Relaxed structures: ZnS

A uniaxial stress strained ZnS along [110]. Positive strain is tensile. The atoms and the rest of the lattice relaxed, so that the only stress is the imposed one.

ZnS (F-43m), relaxed in WC (SIESTA):
{"group": "F-43m", "cell": {"a": 5.397}, "sites": [["S", "4d", 0.25, 0.25, 0.75], ["Zn", "4a", 0, 0, 0]]}

ZnS (F-43m), +1% uniaxial strain along [110], relaxed in r2SCAN (VASP):
{"group": "Imm2", "cell": {"a": 3.809, "b": 3.847, "c": 5.355}, "sites": [["S", "2b", 0, 0.5, 0.7509], ["Zn", "2a", 0, 0, 0.9991]]}

ZnS (F-43m), +1% uniaxial strain along [110], relaxed in PBEsol (VASP):
{"group": "Imm2", "cell": {"a": 3.79, "b": 3.827, "c": 5.325}, "sites": [["S", "2b", 0, 0.5, 0.7509], ["Zn", "2a", 0, 0, 0.9991]]}

ZnS (F-43m), +1% uniaxial strain along [110], relaxed in LDA (GPAW):
{"group": "Imm2", "cell": {"a": 3.738, "b": 3.774, "c": 5.251}, "sites": [["S", "2b", 0, 0.5, 0.7509], ["Zn", "2a", 0, 0, 0.9991]]}

ZnS (F-43m), +1% uniaxial strain along [110], relaxed in WC (SIESTA):
{"group": "Imm2", "cell": {"a": 3.816, "b": 3.854, "c": 5.364}, "sites": [["S", "2b", 0, 0.5, 0.7509], ["Zn", "2a", 0, 0, 0.9991]]}

ZnS (F-43m), +2% uniaxial strain along [110], relaxed in r2SCAN (VASP):
{"group": "Imm2", "cell": {"a": 3.81, "b": 3.885, "c": 5.321}, "sites": [["S", "2b", 0, 0.5, 0.7517], ["Zn", "2a", 0, 0, 0.9983]]}

ZnS (F-43m), +2% uniaxial strain along [110], relaxed in PBEsol (VASP):
{"group": "Imm2", "cell": {"a": 3.791, "b": 3.865, "c": 5.291}, "sites": [["S", "2b", 0, 0.5, 0.7517], ["Zn", "2a", 0, 0, 0.9983]]}

ZnS (F-43m), +2% uniaxial strain along [110], relaxed in LDA (GPAW):
{"group": "Imm2", "cell": {"a": 3.739, "b": 3.812, "c": 5.217}, "sites": [["S", "2b", 0, 0.5, 0.7518], ["Zn", "2a", 0, 0, 0.9982]]}

ZnS (F-43m), +2% uniaxial strain along [110], relaxed in WC (SIESTA):
{"group": "Imm2", "cell": {"a": 3.818, "b": 3.892, "c": 5.33}, "sites": [["S", "2b", 0, 0.5, 0.7518], ["Zn", "2a", 0, 0, 0.9982]]}

ZnS (F-43m), +3% uniaxial strain along [110], relaxed in r2SCAN (VASP):
{"group": "Imm2", "cell": {"a": 3.813, "b": 3.923, "c": 5.284}, "sites": [["S", "2b", 0, 0.5, 0.2475], ["Zn", "2a", 0, 0, 0.0025]]}

ZnS (F-43m), +3% uniaxial strain along [110], relaxed in PBEsol (VASP):
{"group": "Imm2", "cell": {"a": 3.793, "b": 3.903, "c": 5.256}, "sites": [["S", "2b", 0, 0.5, 0.7526], ["Zn", "2a", 0, 0, 0.9974]]}

ZnS (F-43m), +3% uniaxial strain along [110], relaxed in LDA (GPAW):
{"group": "Imm2", "cell": {"a": 3.74, "b": 3.849, "c": 5.183}, "sites": [["S", "2b", 0, 0.5, 0.7527], ["Zn", "2a", 0, 0, 0.9973]]}

ZnS (F-43m), +3% uniaxial strain along [110], relaxed in WC (SIESTA):
{"group": "Imm2", "cell": {"a": 3.82, "b": 3.931, "c": 5.293}, "sites": [["S", "2b", 0, 0.5, 0.2474], ["Zn", "2a", 0, 0, 0.0026]]}

ZnS (F-43m), +3% uniaxial strain along [110], other dimensions held, relaxed in r2SCAN (VASP):
{"group": "Imm2", "cell": {"a": 3.809, "b": 3.923, "c": 5.387}, "sites": [["S", "2b", 0, 0.5, 0.7523], ["Zn", "2a", 0, 0, 0.9977]]}

ZnS (F-43m), +3% uniaxial strain along [110], other dimensions held, relaxed in PBEsol (VASP):
{"group": "Imm2", "cell": {"a": 3.789, "b": 3.903, "c": 5.359}, "sites": [["S", "2b", 0, 0.5, 0.2475], ["Zn", "2a", 0, 0, 0.0025]]}

ZnS (F-43m), +3% uniaxial strain along [110], other dimensions held, relaxed in LDA (GPAW):
{"group": "Imm2", "cell": {"a": 3.737, "b": 3.849, "c": 5.285}, "sites": [["S", "2b", 0, 0.5, 0.2474], ["Zn", "2a", 0, 0, 0.0026]]}

ZnS (F-43m), +3% uniaxial strain along [110], other dimensions held, relaxed in WC (SIESTA):
{"group": "Imm2", "cell": {"a": 3.816, "b": 3.931, "c": 5.397}, "sites": [["S", "2b", 0, 0.5, 0.7526], ["Zn", "2a", 0, 0, 0.9974]]}
